Tetragonal TaRuRhGe from first principles

The starting structure is a calculated one from the Alexandria database (agm005181187).

How was it computed?
Structure relaxed by r2SCAN in our DFT code. Also run on that structure: the hybrid HSE06 (our DFT code) and the hybrid HSE12s+SOC (our DFT code). Relaxed separately: PBEsol (our DFT code).

Computing times, on virtual CPUs of a shared AMD EPYC server
Method | k-points | One run
r2SCAN (our DFT code) | 12×12×12 | 50 s on 1 CPU
r2SCAN (VASP) | 12×12×12 | not given
PBEsol (our DFT code) | 12×12×12 | 33 s on 1 CPU
r2SCAN+D3(BJ) (our DFT code) | 12×12×12 | 36 s on 1 CPU
HSE06 (our DFT code) | 11×11×11 | 42 s on 8 CPUs
HSE12s+SOC (our DFT code) | 11×11×11 | 2.5 min on 16 CPUs
One run is the wall time to compute the 4-atom cell from scratch, at fixed geometry with those k-points, plus any analysis of its bands, orbitals and charges, which differs between methods.

HSE06 tends to make a metal's bands too wide and its moments too large, so a GGA is often nearer to measurement. HSE12s+SOC tends to make a metal's bands too wide and its moments too large, so a GGA is often nearer to measurement. HSE12s is a refit of the screened hybrid HSE06, with more exact exchange of half the range. The density of states is a broadened average over interpolated bands, and can be 20% or more from the value at the Fermi level itself.

What does the calculation predict?
Property | Method and value
Formation energy (eV/atom) | r2SCAN gives −0.481, PBEsol gives −0.467
Volume per atom (Å³) | r2SCAN gives 14.69, PBEsol gives 14.50
Bulk modulus (GPa) | PBEsol gives 257
Density of states at E_F (states/eV per atom) | r2SCAN gives 0.25, HSE06 gives 0.10, PBEsol gives 0.34, HSE12s+SOC gives 0.10
Shear modulus (GPa) | PBEsol gives 55
Highest phonon at Γ (cm⁻¹) | PBEsol gives 224

It has no band gap in r2SCAN, and the states at the Fermi level are mainly Ta d, Ru d and Rh d. It has none in HSE06 or HSE12s+SOC either.

What is known of its stability?
At 0 K, PBEsol finds no imaginary vibration at the zone centre, though the machine-learned potential PET-OMat-S finds almost no stiffness against one strain.

Where are the atoms?
data_TaRuRhGe
_symmetry_space_group_name_H-M 'I-4m2'
_symmetry_Int_Tables_number 119
_cell_length_a 4.01
_cell_length_b 4.01
_cell_length_c 7.31
_cell_angle_alpha 90
_cell_angle_beta 90
_cell_angle_gamma 90
loop_
_atom_site_label
_atom_site_fract_x
_atom_site_fract_y
_atom_site_fract_z
Ge1 0 0 0.5
Ru1 0.5 0 0.25
Rh1 0 0.5 0.25
Ta1 0 0 0